Relaxed structures: PdAu7Ag4

One point defect at a time was put into PdAu7Ag4: Ag vacancy (next to 3 Ag and 9 Au); Au vacancy (site 2 of 4). The perfect cell has 24 atoms. Its lattice was held, and the atoms relaxed.

PdAu7Ag4 (P-1), relaxed in r2SCAN:
{"group": "P-1", "cell": {"a": 4.993, "b": 5.826, "c": 7.626, "alpha": 79.1, "beta": 71.41, "gamma": 89.94}, "sites": [["Ag", "2i", 0.0003, 0.1659, 0.3328], ["Ag", "2i", 0.4987, 0.4164, 0.3339], ["Au", "1c", 0, 0.5, 0], ["Au", "2i", 0.0004, 0.6676, 0.3333], ["Au", "2i", 0.4947, 0.0822, 0.6671], ["Au", "2i", 0.4998, 0.2477, 0.9999], ["Pd", "1a", 0, 0, 0]]}

PdAu7Ag4 (P-1), relaxed in PBEsol:
{"group": "P-1", "cell": {"a": 4.955, "b": 5.74, "c": 7.559, "alpha": 100.84, "beta": 108.88, "gamma": 90.04}, "sites": [["Ag", "2i", 0, 0.1661, 0.667], ["Ag", "2i", 0.4988, 0.4162, 0.6659], ["Au", "1c", 0, 0.5, 0], ["Au", "2i", 0.0004, 0.6676, 0.667], ["Au", "2i", 0.4956, 0.0825, 0.3328], ["Au", "2i", 0.4996, 0.248, 0], ["Pd", "1a", 0, 0, 0]]}

A neutral Ag vacancy (next to 3 Ag and 9 Au) in PdAu7Ag4 (P-1), 24-atom cell, relaxed in r2SCAN:
23
Lattice="-5.0028 -5.8223 0.0293 -2.543 1.4608 7.0859 -4.9839 5.8288 -0.0024" pbc="T T T"
Au -4.986 -2.912 0.031
Pd -9.978 0.019 0.035
Pd -4.991 -0.008 0.017
Au -4.998 2.92 0.017
Au -2.47 -1.476 0.071
Au -7.46 1.468 0.055
Au -4.195 4.372 2.343
Ag -6.683 -2.905 2.389
Au -4.134 -1.456 2.393
Au -6.642 0.041 2.378
Au -1.653 -0.009 2.354
Ag -9.115 1.492 2.385
Ag -4.222 1.487 2.362
Ag -5.847 -1.448 4.746
Ag -8.369 -0.002 4.738
Ag -3.367 0.018 4.738
Au -10.873 1.453 4.742
Au -5.91 1.461 4.712
Au -8.348 2.911 4.726
Au -3.376 2.911 4.717
Ag -5.878 4.336 4.655
Au -10.039 0.022 7.109
Au -5.054 2.896 7.077

A neutral Ag vacancy (next to 3 Ag and 9 Au) in PdAu7Ag4 (P-1), 24-atom cell, relaxed in PBEsol:
23
Lattice="-4.96 -5.7329 0.014 -2.5065 1.444 7.0062 -4.9507 5.7475 -0.0132" pbc="T T T"
Au -4.947 -2.865 0.015
Au -7.44 -1.414 0.005
Pd -9.903 0.023 0.007
Pd -4.955 -0.001 0.002
Au -7.409 1.453 0.03
Au -4.966 2.88 0.008
Au -2.456 -1.448 0.054
Ag -6.623 -2.857 2.348
Au -1.638 -0.017 2.327
Au -6.592 0.052 2.335
Ag -9.05 1.474 2.337
Ag -4.177 1.464 2.329
Au -4.158 4.312 2.312
Au -4.104 -1.428 2.351
Au -5.845 1.449 4.649
Ag -5.82 4.286 4.604
Ag -5.79 -1.419 4.677
Ag -8.289 0.009 4.667
Ag -3.326 0.018 4.679
Au -10.772 1.444 4.665
Au -8.27 2.879 4.655
Au -3.337 2.873 4.664
Au -4.997 2.863 6.995

A neutral Au vacancy (site 2 of 4) in PdAu7Ag4 (P-1), 24-atom cell, relaxed in r2SCAN:
23
Lattice="-5.0028 -5.8223 0.0293 -2.543 1.4608 7.0859 -4.9839 5.8288 -0.0024" pbc="T T T"
Au -4.989 -2.878 0.049
Au -7.48 -1.432 0.032
Pd -4.992 -0.01 0.025
Pd -0.007 0.005 0.007
Au -2.496 1.437 0.007
Au -7.502 1.468 0.028
Au -5 2.917 0.017
Au -2.534 -1.435 0.051
Ag -6.662 -2.883 2.384
Au -9.172 -1.445 2.39
Au -6.622 -0.005 2.372
Au -1.667 -0.003 2.364
Ag -4.171 1.38 2.353
Ag -9.173 1.518 2.382
Ag -6.713 2.949 2.385
Ag -5.828 -1.451 4.706
Ag -8.346 0.006 4.74
Ag -3.358 -0.023 4.706
Au -5.866 1.439 4.719
Au -10.869 1.471 4.741
Au -8.356 2.915 4.733
Au -3.357 2.898 4.705
Ag -5.854 4.371 4.727

A neutral Au vacancy (site 2 of 4) in PdAu7Ag4 (P-1), 24-atom cell, relaxed in PBEsol:
23
Lattice="-4.96 -5.7329 0.014 -2.5065 1.444 7.0062 -4.9507 5.7475 -0.0132" pbc="T T T"
Au -4.948 -2.835 0.032
Au -7.424 -1.408 0.009
Au -2.512 -1.415 0.042
Pd -4.953 -0.005 0.013
Pd -0.008 0.005 0.008
Au -2.476 1.423 0.002
Au -7.444 1.45 0.004
Au -4.964 2.877 0.004
Ag -6.604 -2.838 2.342
Au -9.094 -1.415 2.337
Au -6.574 0.005 2.329
Au -1.653 -0.003 2.335
Ag -4.135 1.369 2.322
Ag -9.099 1.504 2.333
Ag -6.651 2.905 2.343
Ag -5.772 -1.423 4.641
Ag -8.27 0.016 4.668
Ag -3.322 -0.017 4.651
Au -5.808 1.429 4.662
Au -10.773 1.457 4.665
Au -8.282 2.882 4.664
Au -3.319 2.862 4.653
Ag -5.799 4.314 4.662
